Computed properties of Pd3PtSi2 (I-42d)

Pd3PtSi2 was modelled from Pt2Si (I4/mmm) by replacing 75% of the Pt by Pd in an ordered pattern.

The geometry is from r2SCAN (500 eV cutoff) under symmetry constraints. Values from PBEsol and the machine-learned potential MACE-MPA-0 follow a separate relaxation.

Computing times, on virtual CPUs of a shared AMD EPYC server
Method | k-points | One run
r2SCAN | 6×6×6 | 89 s on 1 CPU
PBEsol | 6×6×6 | 54 s on 1 CPU
MACE-MPA-0 | n/a | under 1 s on 1 CPU
One run is the wall time to compute the 12-atom cell from scratch, at fixed geometry with those k-points, plus any analysis of its bands, orbitals and charges, which differs between methods.

The density of states is a broadened average over interpolated bands, and can be 20% or more from the value at the Fermi level itself.

The crystal is tetragonal (I-42d). Its primitive cell in POSCAR format:
Pd3PtSi2
1.0
3.9569 -3.9569 0
-3.9569 -3.9569 0
3.9569 0 -5.8793
Si Pd Pt
4 6 2
Direct
0.9939 0 0
0.25 0.2439 0.5
0.5061 0.5 0
0.75 0.7561 0.5
0.8776 0.6224 0.7449
0.1276 0.8724 0.2449
0.3724 0.1276 0.7551
0.6224 0.3776 0.2551
0.375 0.625 0.75
0.125 0.375 0.25
0.625 0.875 0.25
0.875 0.125 0.75

At 0 K, r2SCAN finds no imaginary vibration at the zone centre.

Property | r2SCAN | PBEsol | MACE-MPA-0
Formation energy (eV/atom) | −0.680 | −0.701 | −0.667
Volume per atom (Å³) | 15.34 | 15.12 | 15.66
Bulk modulus (GPa) | n/a | 193 | 151
Density of states within 0.4 eV of E_F (states/eV per atom) | 0.37 | 0.38 | n/a
Shear modulus (GPa) | n/a | 56 | 47
Debye temperature from elasticity (K) | n/a | 314 | 288

It has no band gap in r2SCAN, and the states at the Fermi level are mainly Si p and Pd d.